Relaxed structures from a DFT study of interstitial P in SiO2 (P3221)

They can include metastable forms and reference structures, such as a clean host or a free molecule. Learned potentials proposed many of the starting structures, and made any amorphous part.

A periodic cell (48 O and 24 Si atoms), relaxed in HSE06:
72
Lattice="-4.9196 -8.521 0 -9.8392 0 0 0 0 -10.8317" pbc="T T T"
Si -1.188 -2.038 -10.83
O -12.045 -6.062 -10.17
O -7.115 -6.06 -10.202
O -9.565 -1.801 -10.203
O -4.644 -1.78 -10.184
O -9.576 -6.78 -9.677
O -4.662 -6.82 -9.689
O -7.103 -2.542 -9.692
O -2.186 -2.52 -9.658
Si -6.112 -6.559 -9.042
Si -11.024 -6.542 -9.019
Si -8.555 -2.293 -9.044
Si -3.645 -2.283 -9.022
O -11.518 -7.921 -8.355
O -6.636 -7.933 -8.391
O -9.071 -3.671 -8.392
O -4.171 -3.665 -8.388
O -10.956 -5.41 -7.871
O -6.03 -5.436 -7.887
O -8.477 -1.168 -7.892
O -3.578 -1.173 -7.852
Si -10.011 -4.277 -7.23
Si -5.099 -4.299 -7.232
Si -7.549 -0.038 -7.22
Si -2.645 -0.023 -7.223
O -13.414 -7.43 -6.574
O -8.499 -7.401 -6.587
O -6.038 -3.171 -6.574
O -10.93 -3.119 -6.594
O -9.089 -4.902 -6.064
O -4.16 -4.927 -6.082
O -6.632 -0.674 -6.057
O -1.712 -0.631 -6.056
Si -8.576 -6.286 -5.423
Si -3.654 -6.304 -5.422
Si -6.118 -2.055 -5.413
Si -1.184 -2.014 -5.423
O -12.045 -6.061 -4.765
O -7.127 -6.051 -4.766
O -9.58 -1.764 -4.76
O -4.669 -1.817 -4.758
O -9.582 -6.785 -4.266
O -4.668 -6.791 -4.27
O -7.134 -2.553 -4.264
O -2.196 -2.531 -4.28
Si -11.035 -6.558 -3.615
Si -6.114 -6.543 -3.612
Si -8.578 -2.289 -3.609
Si -3.642 -2.301 -3.615
O -11.539 -7.947 -2.977
O -6.624 -7.92 -2.951
O -9.12 -3.666 -2.975
O -4.132 -3.686 -2.955
O -6.032 -5.419 -2.457
O -3.565 -1.176 -2.464
O -10.965 -5.445 -2.448
O -8.48 -1.183 -2.439
Si -10.036 -4.298 -1.808
Si -5.087 -4.292 -1.806
Si -7.55 -0.034 -1.808
Si -2.64 -0.038 -1.808
O -13.399 -7.405 -1.176
O -8.502 -7.425 -1.165
O -6.009 -3.131 -1.179
O -10.974 -3.169 -1.147
O -9.086 -4.917 -0.66
O -4.183 -4.918 -0.627
O -1.708 -0.661 -0.648
O -6.621 -0.644 -0.639
Si -8.572 -6.297 -0.011
Si -3.651 -6.305 -0.002
Si -6.093 -2.027 -0.007

A periodic cell (48 O, 1 P and 24 Si atoms, net moment 1 μB), relaxed in HSE06:
73
Lattice="-4.9196 -8.521 0 -9.8392 0 0 0 0 -10.8317" pbc="T T T"
Si -8.54 -6.27 -10.828
Si -3.597 -6.162 -10.775
Si -10.922 -2.023 -10.8
Si -6.039 -2.046 -10.815
O -7.098 -5.984 -10.177
O -11.971 -5.904 -10.168
O -9.442 -1.852 -10.197
O -4.556 -1.828 -10.206
O -9.542 -6.775 -9.671
O -4.623 -6.623 -9.617
O -7.011 -2.521 -9.621
O -2.015 -2.475 -9.591
Si -3.516 -2.333 -9.075
Si -10.99 -6.484 -9.032
Si -6.099 -6.443 -9.002
Si -8.471 -2.306 -8.989
O -3.853 -3.854 -8.611
O -11.565 -7.87 -8.458
O -6.612 -7.805 -8.319
O -8.965 -3.677 -8.298
O -10.903 -5.395 -7.851
O -6.013 -5.273 -7.889
O -8.433 -1.159 -7.852
O -3.461 -1.222 -7.906
Si -4.868 -4.244 -7.423
Si -12.426 -8.507 -7.255
Si -9.927 -4.314 -7.166
Si -2.597 -0.053 -7.223
O -5.481 -2.792 -7.105
O -13.365 -7.383 -6.592
O -8.572 -7.564 -6.544
O -10.794 -3.154 -6.474
O -4.109 -4.864 -6.14
O -1.623 -0.658 -6.089
O -6.485 -0.557 -6.139
O -9.068 -5.067 -6.037
Si -5.738 -1.937 -5.757
Si -3.626 -6.246 -5.454
Si -8.638 -6.464 -5.368
Si -10.938 -1.995 -5.369
O -4.429 -1.579 -4.867
O -12.039 -6.007 -4.755
O -7.181 -6.332 -4.719
P -6.881 -3.396 -4.704
O -9.532 -1.655 -4.645
O -4.648 -6.734 -4.316
O -9.667 -6.893 -4.203
O -2.109 -2.505 -4.217
Si -11.119 -6.604 -3.57
Si -6.071 -6.589 -3.593
Si -3.577 -2.194 -3.632
O -7.201 -2.3 -3.509
Si -8.793 -2.14 -3.297
O -11.749 -7.956 -2.961
O -4.218 -3.548 -3.034
O -6.448 -7.961 -2.85
O -9.331 -3.607 -2.926
O -5.989 -5.413 -2.485
O -11.026 -5.517 -2.376
O -3.49 -1.127 -2.429
O -8.831 -1.039 -2.134
Si -5.064 -4.253 -1.847
Si -10.139 -4.337 -1.746
Si -7.644 -0.019 -1.691
Si -2.542 -0.02 -1.746
O -8.411 -7.39 -1.146
O -11.033 -3.183 -1.081
O -6.014 -3.199 -1.101
O -13.374 -7.358 -0.997
O -9.109 -4.916 -0.652
O -4.065 -4.846 -0.733
O -6.596 -0.694 -0.665
O -1.641 -0.641 -0.566

A periodic cell (48 O, 1 P and 24 Si atoms, charge +3), relaxed in DD-RSH-CAM:
73
Lattice="-4.9196 -8.521 0 -9.8392 0 0 0 0 -10.8317" pbc="T T T"
Si -6.175 -2.049 -10.69
O -12.15 -6.52 -10.47
O -9.669 -7.167 -10.178
Si -11.137 -7.67 -10.074
O -9.708 -1.716 -10.061
O -7.355 -5.997 -9.91
O -2.354 -2.388 -9.855
O -4.853 -1.638 -9.929
O -4.843 -6.789 -9.835
O -7.295 -2.51 -9.679
Si -6.178 -6.525 -9.001
Si -8.721 -2.276 -8.971
Si -3.642 -2.124 -8.996
O -11.453 -8.204 -8.614
O -4.105 -3.537 -8.368
O -9.249 -3.625 -8.296
O -6.553 -7.853 -8.237
O -5.87 -5.396 -7.888
P -12.583 -5.735 -7.832
O -8.504 -1.157 -7.817
O -3.419 -1.132 -7.788
O -11.208 -5.248 -7.503
Si -5.009 -4.244 -7.288
Si -7.338 -0.205 -7.348
Si -7.458 -8.508 -7.1
Si -10.02 -4.169 -7.022
O -12.793 -7.216 -6.738
O -8.447 -7.443 -6.458
O -3.68 -5.086 -6.508
O -5.74 -3.331 -6.278
O -10.797 -3.014 -6.31
O -6.489 -0.822 -6.188
O -9.105 -4.984 -6.053
O -1.569 -0.55 -5.968
Si -13.292 -6.332 -5.384
Si -8.578 -6.313 -5.349
Si -5.989 -2.072 -5.311
Si -1.081 -1.858 -5.212
O -7.179 -5.967 -4.699
O -4.741 -6.654 -4.62
O -12.025 -6.066 -4.551
O -4.626 -1.675 -4.631
O -9.511 -1.627 -4.495
O -7.092 -2.515 -4.271
O -9.59 -6.786 -4.21
O -2.152 -2.339 -4.148
Si -6.054 -6.407 -3.686
Si -8.468 -2.318 -3.502
Si -3.568 -2.057 -3.496
Si -10.937 -6.511 -3.442
O -6.346 -7.81 -3.011
O -9.016 -3.674 -2.894
O -4.036 -3.391 -2.774
O -11.469 -7.856 -2.747
O -5.818 -5.239 -2.631
O -3.479 -0.855 -2.464
O -10.879 -5.368 -2.36
O -8.162 -1.357 -2.246
Si -7.34 -8.344 -1.879
Si -12.504 -8.517 -1.76
Si -5.008 -4.154 -1.794
Si -9.979 -4.208 -1.732
O -13.652 -7.523 -1.318
O -8.112 -7.06 -1.35
O -10.878 -3.025 -1.171
O -5.948 -3.052 -1.05
O -4.168 -4.946 -0.686
O -1.614 -0.52 -0.697
O -9.155 -4.838 -0.514
O -6.645 -0.42 -0.342
Si -3.836 -6.402 -0.166
Si -8.561 -6.242 -0.074
Si -1.224 -1.915 -0.047

A periodic cell (48 O, 1 P and 24 Si atoms, charge +1), relaxed in DD-RSH-CAM:
73
Lattice="-4.9196 -8.521 0 -9.8392 0 0 0 0 -10.8317" pbc="T T T"
Si -8.651 -6.437 -10.754
Si -10.789 -2.148 -10.821
Si -5.993 -2.041 -10.706
O -12.433 -5.917 -10.267
O -5.095 -6.561 -10.096
O -9.372 -1.917 -10.138
O -4.581 -1.683 -10.08
O -10 -6.773 -9.999
O -7.563 -5.889 -9.746
O -2.049 -2.139 -9.701
O -6.958 -2.557 -9.555
Si -11.323 -6.382 -9.217
Si -6.232 -6.327 -9.007
Si -3.465 -2.103 -9.024
Si -8.409 -2.34 -8.936
O -11.855 -7.672 -8.462
O -3.796 -3.567 -8.486
O -8.922 -3.68 -8.257
O -6.491 -7.677 -8.195
O -10.992 -5.248 -8.146
O -5.828 -5.155 -8.014
O -8.349 -1.205 -7.811
O -3.39 -1.04 -7.837
Si -4.759 -4.175 -7.38
Si -10.013 -4.326 -7.297
Si -12.432 -8.499 -7.243
Si -7.361 -8.485 -7.132
O -5.46 -2.915 -6.699
O -10.839 -3.155 -6.603
O -8.34 -7.499 -6.362
O -13.369 -7.579 -6.347
O -3.943 -4.986 -6.287
O -6.284 -0.488 -6.348
O -9.295 -5.141 -6.127
O -1.44 -0.664 -6.105
Si -5.507 -1.693 -5.701
Si -10.828 -2.049 -5.468
Si -3.825 -6.319 -5.435
Si -8.895 -6.451 -5.326
O -4.139 -1.348 -4.992
O -9.393 -1.923 -4.746
O -5.193 -6.575 -4.642
O -10.108 -6.938 -4.437
O -12.53 -6.077 -4.361
P -7.069 -3.632 -4.425
O -6.335 -2.247 -4.411
O -1.988 -2.469 -4.296
O -7.752 -6.156 -4.241
Si -3.338 -1.887 -3.715
Si -6.32 -6.255 -3.6
Si -11.367 -6.722 -3.496
Si -8.787 -2.608 -3.428
O -6.113 -4.635 -3.111
O -11.779 -8.155 -2.953
O -9.732 -3.763 -2.937
O -4.066 -3.059 -2.902
O -3.093 -0.638 -2.774
O -6.297 -7.236 -2.368
O -8.441 -1.547 -2.3
O -11.134 -5.763 -2.239
Si -4.98 -3.996 -2.019
Si -7.136 -8.426 -1.669
Si -10.19 -4.612 -1.683
Si -7.63 -0.286 -1.724
O -4.238 -5.221 -1.366
O -13.487 -7.711 -1.062
O -8.918 -5.298 -1.01
O -5.826 -3.206 -0.962
O -1.234 -0.963 -1.017
O -10.875 -3.585 -0.684
O -8.105 -7.764 -0.609
O -6.597 -0.782 -0.624
Si -3.882 -6.353 -0.267

A periodic cell (48 O, 1 P and 24 Si atoms, atomic moments summing to 0.5 μB), relaxed in r2SCAN:
73
Lattice="-4.9196 -8.521 0 -9.8392 0 0 0 0 -10.8317" pbc="T T T"
Si -8.473 -6.226 -10.814
Si -10.844 -2.062 -10.793
O -6.684 -0.805 -10.715
Si -6.038 -2.276 -10.513
O -12.021 -6.14 -10.271
O -4.487 -2.033 -10.162
O -9.35 -1.938 -10.194
O -7.087 -5.863 -10.083
O -9.523 -6.754 -9.697
O -4.642 -6.716 -9.639
O -1.984 -2.528 -9.586
O -6.962 -2.857 -9.333
Si -10.999 -6.533 -9.072
Si -6.083 -6.448 -8.966
Si -3.458 -2.357 -8.966
Si -8.453 -2.356 -8.908
O -6.609 -7.849 -8.366
O -11.456 -7.883 -8.335
O -4.012 -3.71 -8.295
O -9.086 -3.657 -8.235
O -10.993 -5.377 -7.947
O -3.492 -1.168 -7.874
O -8.415 -1.118 -7.867
O -6.01 -5.352 -7.786
Si -12.442 -8.464 -7.204
Si -7.524 -8.517 -7.216
Si -10.092 -4.299 -7.169
Si -5.092 -4.174 -7.187
O -8.493 -7.404 -6.571
O -13.376 -7.279 -6.608
O -11.055 -3.153 -6.576
O -5.977 -2.965 -6.595
O -1.671 -0.612 -6.051
O -9.177 -4.94 -5.998
O -4.249 -4.755 -5.961
O -6.619 -0.526 -5.998
Si -3.603 -6.13 -5.464
Si -8.586 -6.31 -5.388
Si -1.193 -2.021 -5.427
Si -6.064 -1.903 -5.376
O -11.945 -5.675 -5.015
O -9.534 -1.836 -4.869
O -7.14 -6.078 -4.716
O -4.62 -1.654 -4.695
O -9.634 -6.828 -4.264
O -4.576 -6.645 -4.278
O -7.069 -2.454 -4.23
O -2.17 -2.501 -4.237
Si -11.112 -6.364 -3.815
Si -8.562 -2.258 -3.651
Si -6.03 -6.487 -3.609
Si -3.597 -2.187 -3.555
O -12.063 -7.63 -3.501
O -9.065 -3.64 -2.991
O -6.383 -7.914 -2.945
O -4.193 -3.515 -2.871
O -10.973 -5.393 -2.527
O -6.011 -5.35 -2.46
O -8.61 -1.084 -2.53
O -3.367 -1.076 -2.415
Si -12.699 -8.268 -2.151
Si -7.298 -8.513 -1.758
Si -10.006 -4.284 -1.847
Si -5.117 -4.214 -1.753
O -13.653 -7.293 -1.266
O -10.918 -3.154 -1.152
O -8.144 -7.314 -1.113
P -5.91 -0.007 -1.112
O -6.119 -3.163 -1.032
O -9.076 -4.922 -0.699
O -4.16 -4.82 -0.595
O -1.484 -0.653 -0.585
Si -3.686 -6.253 -0.023

A periodic cell (48 O, 1 P and 24 Si atoms, charge -2, atomic moments summing to 0.6 μB), relaxed in r2SCAN:
73
Lattice="-4.9196 -8.521 0 -9.8392 0 0 0 0 -10.8317" pbc="T T T"
Si -13.485 -6.348 -10.816
Si -8.56 -6.324 -10.814
Si -1.116 -1.876 -10.753
Si -6.133 -1.975 -10.687
O -12.072 -6.109 -10.097
O -7.12 -6.15 -10.122
O -4.644 -1.765 -10.103
O -9.54 -1.49 -10.09
O -4.7 -7.021 -9.808
O -9.606 -6.836 -9.712
O -2.168 -2.376 -9.625
O -7.128 -2.417 -9.508
Si -6.046 -6.663 -9.016
Si -11.033 -6.62 -8.956
Si -3.63 -2.247 -8.934
Si -8.582 -2.055 -8.893
O -9.237 -3.485 -8.518
O -11.416 -7.985 -8.259
O -6.599 -7.989 -8.286
O -4.092 -3.64 -8.285
O -5.871 -5.504 -7.94
O -10.855 -5.421 -7.885
O -3.578 -1.131 -7.772
O -8.539 -1.062 -7.647
Si -9.965 -4.23 -7.303
O -13.357 -6.984 -7.103
Si -4.975 -4.423 -7.142
Si -2.629 -0.024 -7.104
Si -12.414 -8.444 -6.951
O -6.084 -3.471 -6.474
O -10.913 -3.174 -6.54
O -8.417 -7.357 -6.441
O -6.265 -0.982 -6.449
O -8.79 -4.769 -6.339
O -4.074 -4.942 -5.948
O -1.737 -0.701 -5.94
Si -13.256 -6.455 -5.501
Si -8.344 -6.05 -5.479
Si -6.022 -2.201 -5.486
Si -10.988 -2.086 -5.358
O -12.648 -8.084 -5.305
O -6.868 -5.907 -4.871
O -11.878 -5.7 -4.867
O -4.537 -2.099 -4.818
O -9.542 -1.822 -4.732
O -7.076 -2.514 -4.269
O -4.484 -6.673 -4.205
O -9.335 -6.136 -4.232
O -2.081 -2.649 -4.168
Si -10.883 -6.212 -3.726
Si -5.936 -6.419 -3.646
Si -3.554 -2.362 -3.585
Si -8.507 -2.26 -3.583
P -10.986 -8.34 -3.364
O -6.561 -7.776 -2.999
O -8.997 -3.636 -2.893
O -4.052 -3.599 -2.699
O -3.431 -1.103 -2.574
O -10.967 -5.271 -2.387
O -6 -5.323 -2.438
O -8.535 -1.198 -2.357
Si -7.482 -8.468 -1.878
Si -7.525 -0.046 -1.799
Si -9.946 -4.215 -1.728
Si -5.096 -4.242 -1.664
O -13.333 -7.321 -1.262
O -8.472 -7.396 -1.192
O -10.803 -3.054 -1.012
O -6.064 -3.121 -1.008
O -1.661 -0.566 -0.686
O -9.02 -4.911 -0.604
O -4.231 -4.925 -0.483
O -6.716 -0.616 -0.49

A periodic cell (48 O, 1 P and 24 Si atoms, charge -3), relaxed in r2SCAN:
73
Lattice="-4.9196 -8.521 0 -9.8392 0 0 0 0 -10.8317" pbc="T T T"
Si -8.531 -6.189 -10.783
Si -10.909 -2.011 -10.819
O -7.043 -5.932 -10.203
O -4.549 -1.759 -10.155
O -9.479 -1.775 -10.121
O -11.953 -6.072 -10.036
O -4.476 -6.765 -9.669
O -6.992 -2.596 -9.723
O -2.073 -2.541 -9.643
O -9.442 -6.732 -9.542
Si -5.929 -6.427 -9.131
Si -8.42 -2.292 -9.041
Si -3.517 -2.213 -9.011
Si -10.912 -6.491 -8.925
O -6.465 -7.814 -8.463
O -8.915 -3.622 -8.265
O -11.337 -7.861 -8.18
O -4.04 -3.515 -8.236
O -8.347 -1.111 -7.955
O -5.946 -5.293 -7.947
O -3.419 -1.025 -7.919
O -10.863 -5.31 -7.816
Si -7.402 -8.387 -7.303
Si -12.47 -8.461 -7.209
Si -5.067 -4.182 -7.195
Si -9.917 -4.21 -7.134
O -13.511 -7.335 -6.717
O -8.287 -7.205 -6.697
O -10.838 -3.017 -6.551
O -6.018 -3.049 -6.537
O -1.57 -0.499 -6.123
O -4.195 -4.856 -6.024
O -9.086 -4.864 -5.924
O -6.834 -0.613 -5.945
Si -3.692 -6.288 -5.465
Si -8.676 -6.348 -5.369
Si -1.136 -1.876 -5.408
Si -6.165 -1.94 -5.348
O -12.054 -6.158 -4.904
O -4.697 -1.496 -4.84
O -9.864 -7.144 -4.681
O -9.561 -1.648 -4.684
O -7.312 -6.102 -4.529
O -4.775 -6.841 -4.406
O -2.265 -2.322 -4.356
O -7.154 -2.544 -4.226
Si -3.724 -2.094 -3.686
Si -11.097 -6.616 -3.581
Si -6.108 -6.532 -3.542
Si -8.611 -2.323 -3.534
O -4.454 -3.426 -3.257
O -11.599 -8.089 -2.997
O -9.268 -3.663 -3.022
O -6.533 -7.928 -2.843
O -9.904 -5.923 -2.68
O -5.815 -5.427 -2.436
O -3.535 -1.094 -2.422
O -8.464 -1.293 -2.308
P -12.352 -5.236 -2.121
Si -10.205 -4.466 -1.863
Si -4.734 -4.309 -1.843
Si -7.512 -8.513 -1.703
Si -7.547 -0.091 -1.738
O -5.785 -3.094 -1.254
O -10.762 -2.994 -1.199
O -13.47 -7.62 -0.975
O -8.429 -7.399 -1.018
O -6.523 -0.665 -0.61
O -9.201 -4.854 -0.538
O -1.689 -0.619 -0.524
O -4.467 -4.842 -0.257
Si -13.316 -6.183 -0.127
Si -5.963 -2.074 -0.055

A periodic cell (48 O, 1 P and 24 Si atoms, charge +1), relaxed in DD-RSH-CAM:
73
Lattice="-4.9196 -8.521 0 -9.8392 0 0 0 0 -10.8317" pbc="T T T"
Si -8.633 -6.617 -10.829
Si -10.626 -2.24 -10.718
Si -5.641 -2.043 -10.652
O -10.139 -7.234 -10.327
O -4.167 -2.284 -10.164
O -9.18 -1.867 -10.178
O -12.524 -6.246 -10.13
O -5.264 -6.635 -9.98
O -7.789 -6.089 -9.608
O -1.737 -2.494 -9.458
O -6.732 -2.276 -9.524
Si -11.257 -6.563 -9.241
Si -6.348 -6.227 -8.89
Si -8.23 -2.197 -8.947
Si -3.207 -2.248 -8.905
O -10.567 -5.303 -8.596
O -5.915 -4.837 -8.257
O -8.704 -3.552 -8.269
O -11.52 -7.681 -8.173
O -3.253 -0.799 -8.24
O -3.754 -3.35 -7.899
O -8.316 -1.042 -7.86
O -6.451 -7.378 -7.81
Si -9.764 -4.443 -7.488
Si -5.046 -3.999 -7.212
Si -12.455 -8.416 -7.097
Si -2.403 -0.01 -7.142
O -10.787 -3.556 -6.646
O -13.48 -7.378 -6.475
O -8.976 -5.403 -6.498
O -5.965 -2.889 -6.538
O -1.438 -1.022 -6.402
O -8.338 -7.879 -6.118
O -4.52 -4.96 -6.083
O -6.619 -0.482 -5.94
Si -10.953 -2.354 -5.606
Si -8.627 -6.497 -5.396
Si -3.838 -6.207 -5.412
Si -6.081 -1.852 -5.328
O -12.246 -5.761 -4.87
O -9.574 -2.155 -4.848
O -7.335 -6.049 -4.576
O -4.662 -1.636 -4.648
O -2.264 -2.634 -4.537
O -9.851 -6.717 -4.408
O -4.795 -6.682 -4.228
O -7.09 -2.37 -4.2
Si -11.234 -6.294 -3.769
Si -3.553 -2.251 -3.688
Si -8.571 -2.257 -3.629
Si -6.197 -6.395 -3.514
O -11.967 -7.544 -3.101
O -4.143 -3.555 -2.989
O -6.557 -7.735 -2.739
O -10.947 -5.188 -2.665
O -8.907 -3.533 -2.742
O -8.736 -0.944 -2.722
O -6.09 -5.172 -2.493
O -3.209 -1.216 -2.521
Si -12.999 -8.183 -2.091
Si -5.112 -4.094 -1.856
Si -9.834 -4.432 -1.823
Si -2.265 -0.23 -1.712
O -4.138 -7.164 -1.383
O -8.917 -5.502 -1.061
O -5.935 -2.906 -1.141
O -1.231 -1.058 -0.848
O -7.179 -0.095 -0.801
P -5.613 -0.047 -0.815
O -4.262 -4.747 -0.673
O -10.592 -3.584 -0.727
O -8.004 -7.919 -0.613
Si -4.072 -6.208 -0.1

A periodic cell (48 O, 1 P and 24 Si atoms, charge +2, atomic moments summing to 0.6 μB), relaxed in r2SCAN:
73
Lattice="-4.9196 -8.521 0 -9.8392 0 0 0 0 -10.8317" pbc="T T T"
Si -8.687 -6.188 -10.802
Si -3.767 -6.208 -10.808
Si -6.113 -1.936 -10.794
Si -1.198 -1.918 -10.687
O -7.245 -5.965 -10.117
O -12.197 -5.781 -10.144
O -4.636 -1.785 -10.116
O -9.552 -1.728 -10.105
O -4.787 -6.781 -9.684
O -9.742 -6.745 -9.721
O -7.091 -2.514 -9.657
O -2.132 -2.333 -9.409
Si -11.184 -6.448 -9.071
Si -6.238 -6.56 -9.024
Si -3.666 -2.413 -9.016
Si -8.546 -2.324 -8.982
O -11.826 -7.844 -8.583
O -4.061 -3.892 -8.55
O -6.862 -7.95 -8.423
O -9.071 -3.74 -8.413
O -10.985 -5.467 -7.8
O -6.069 -5.505 -7.795
O -8.425 -1.292 -7.734
O -3.786 -1.372 -7.592
Si -4.976 -4.433 -7.323
Si -7.514 -0.046 -7.281
Si -9.923 -4.407 -7.211
Si -2.63 -0.114 -7.16
O -5.687 -3.045 -6.807
O -8.612 -7.707 -6.402
O -13.32 -7.566 -6.392
O -10.746 -3.278 -6.417
Si -5.07 -1.624 -6.353
O -6.222 -0.541 -6.406
O -8.898 -5.126 -6.177
O -1.565 -0.778 -6.188
O -4.062 -5.008 -6.137
Si -8.541 -6.461 -5.36
Si -13.337 -6.319 -5.375
Si -10.818 -2.06 -5.388
O -4.319 -1.676 -4.954
O -6.995 -6.465 -4.848
O -11.881 -6.003 -4.782
O -9.383 -1.668 -4.75
P -6.67 -3.902 -4.498
O -1.966 -2.442 -4.166
O -9.48 -6.688 -4.083
O -4.476 -6.675 -4.125
O -7.056 -2.517 -3.871
Si -5.975 -6.547 -3.603
Si -3.449 -2.115 -3.642
Si -10.984 -6.476 -3.519
Si -8.629 -2.15 -3.413
O -11.529 -7.869 -2.922
O -6.128 -4.996 -2.882
O -9.257 -3.516 -2.868
O -4.084 -3.429 -2.949
O -6.36 -7.684 -2.578
O -3.432 -0.923 -2.569
O -11.041 -5.349 -2.364
O -8.52 -1.045 -2.283
Si -5.099 -4.071 -1.88
Si -12.437 -8.435 -1.715
Si -7.516 -8.391 -1.682
Si -10.161 -4.179 -1.695
O -8.545 -7.278 -1.154
O -6.044 -2.973 -1.206
O -13.394 -7.311 -1.109
O -11.101 -3.06 -1
O -4.409 -4.934 -0.743
O -9.165 -4.776 -0.577
O -6.571 -0.517 -0.552
O -1.811 -0.559 -0.456

A periodic cell (48 O, 1 P and 24 Si atoms, atomic moments summing to 0.5 μB), relaxed in r2SCAN:
73
Lattice="-4.9196 -8.521 0 -9.8392 0 0 0 0 -10.8317" pbc="T T T"
Si -1.2 -2.04 -10.772
Si -6.058 -1.829 -10.772
Si -3.568 -6.147 -10.721
O -9.555 -1.804 -10.187
O -7.135 -5.966 -10.134
O -4.598 -1.639 -10.123
O -11.97 -6.036 -10.036
O -9.533 -6.844 -9.748
O -4.671 -6.725 -9.685
O -7.063 -2.431 -9.66
O -2.175 -2.518 -9.578
Si -10.917 -6.593 -8.968
Si -6.129 -6.532 -9.012
Si -8.534 -2.259 -9.022
Si -3.662 -2.319 -8.996
O -11.44 -7.995 -8.373
O -6.691 -7.929 -8.409
O -9.02 -3.658 -8.386
O -4.262 -3.689 -8.4
O -8.488 -1.144 -7.853
O -10.811 -5.481 -7.797
O -6.061 -5.456 -7.81
O -3.607 -1.286 -7.78
Si -2.732 -0.05 -7.271
Si -9.918 -4.279 -7.197
Si -5.147 -4.289 -7.185
Si -7.514 -0.021 -7.225
O -8.796 -7.507 -6.811
O -13.346 -7.34 -6.662
O -6.087 -3.163 -6.507
O -10.838 -3.14 -6.526
O -8.942 -4.924 -6.073
O -1.796 -0.642 -6.091
O -4.171 -4.884 -6.036
O -6.614 -0.627 -6.031
Si -8.611 -6.435 -5.617
Si -13.448 -6.278 -5.449
Si -6.15 -2.018 -5.361
Si -1.203 -1.977 -5.418
O -7.039 -6.631 -5.309
O -11.994 -6.039 -4.796
O -9.629 -1.57 -4.754
O -4.7 -1.851 -4.681
O -4.602 -6.88 -4.318
O -9.518 -6.791 -4.324
O -2.204 -2.53 -4.274
O -7.22 -2.399 -4.218
Si -6.177 -6.852 -3.952
Si -10.968 -6.528 -3.649
Si -3.634 -2.316 -3.566
Si -8.658 -2.077 -3.566
O -6.532 -8.168 -3.063
O -11.484 -7.892 -2.964
P -6.904 -5.128 -2.887
O -4.059 -3.709 -2.854
O -9.293 -3.407 -2.931
O -10.897 -5.407 -2.494
O -3.576 -1.192 -2.401
O -8.522 -0.979 -2.387
Si -12.462 -8.376 -1.768
Si -10.065 -4.229 -1.788
Si -2.576 -0.063 -1.823
O -5.781 -5.41 -1.696
Si -4.848 -4.101 -1.498
O -8.35 -7.342 -1.236
O -13.313 -7.144 -1.166
O -11.064 -3.201 -1.058
O -5.849 -2.896 -1.128
O -9.087 -4.876 -0.666
O -1.695 -0.659 -0.608
O -6.642 -0.468 -0.566
O -3.869 -4.608 -0.329
Si -8.531 -6.261 -0.038

A periodic cell (48 O, 1 P and 24 Si atoms, charge -2, atomic moments summing to 0.6 μB), relaxed in r2SCAN:
73
Lattice="-4.9196 -8.521 0 -9.8392 0 0 0 0 -10.8317" pbc="T T T"
Si -8.735 -6.321 -10.759
Si -3.877 -6.182 -10.757
Si -5.987 -1.732 -10.766
O -12.083 -5.988 -10.297
O -9.564 -1.848 -10.31
O -4.631 -1.484 -9.939
O -9.81 -7.005 -9.771
O -7.563 -5.915 -9.792
O -7.07 -2.435 -9.776
O -2.194 -2.525 -9.701
Si -6.026 -6.451 -9.308
O -4.302 -6.542 -9.16
Si -11.189 -6.52 -9.105
Si -8.544 -2.286 -9.135
Si -3.591 -2.224 -8.952
O -6.486 -7.921 -8.601
O -9.037 -3.667 -8.484
O -4.191 -3.586 -8.372
O -11.684 -7.843 -8.314
O -10.94 -5.375 -7.953
O -6.117 -5.37 -7.98
O -8.552 -1.194 -7.945
O -3.328 -1.211 -7.738
Si -7.326 -8.462 -7.356
Si -9.966 -4.273 -7.313
Si -5.134 -4.338 -7.291
Si -7.679 -0.042 -7.229
O -8.361 -7.385 -6.73
O -10.81 -3.077 -6.615
O -6.034 -3.207 -6.539
O -13.585 -7.569 -6.447
O -9.03 -4.906 -6.151
O -1.446 -0.501 -6.161
O -4.167 -4.973 -6.145
O -6.696 -0.709 -6.119
Si -8.474 -6.298 -5.555
Si -10.905 -1.915 -5.489
Si -3.683 -6.325 -5.43
Si -6.114 -2.044 -5.435
O -11.993 -6.142 -4.935
O -7.01 -6.116 -4.915
O -4.657 -1.728 -4.822
O -9.496 -1.724 -4.726
O -9.509 -6.8 -4.404
O -2.164 -2.372 -4.397
O -7.076 -2.504 -4.216
O -4.597 -6.681 -4.148
Si -10.966 -6.538 -3.752
Si -3.602 -2.199 -3.691
Si -6.118 -6.535 -3.604
Si -8.505 -2.192 -3.536
O -6.606 -7.994 -3.058
O -11.437 -7.866 -2.972
O -4.033 -3.608 -3.039
O -9.072 -3.529 -2.85
O -10.938 -5.309 -2.718
O -3.566 -1.095 -2.518
O -8.375 -1.049 -2.409
P -6.65 -5.186 -2.036
Si -7.539 -8.502 -1.83
Si -12.425 -8.351 -1.768
Si -10.102 -4.263 -1.836
Si -4.891 -4.012 -1.701
O -13.362 -7.2 -1.229
O -11.077 -3.126 -1.247
O -5.603 -2.633 -1.195
O -8.477 -7.394 -1.139
O -1.723 -0.659 -0.683
O -9.386 -4.986 -0.603
O -3.934 -4.61 -0.562
O -6.616 -0.38 -0.528
O -5.587 -6.469 -0.137
Si -1.221 -2.04 -0.055
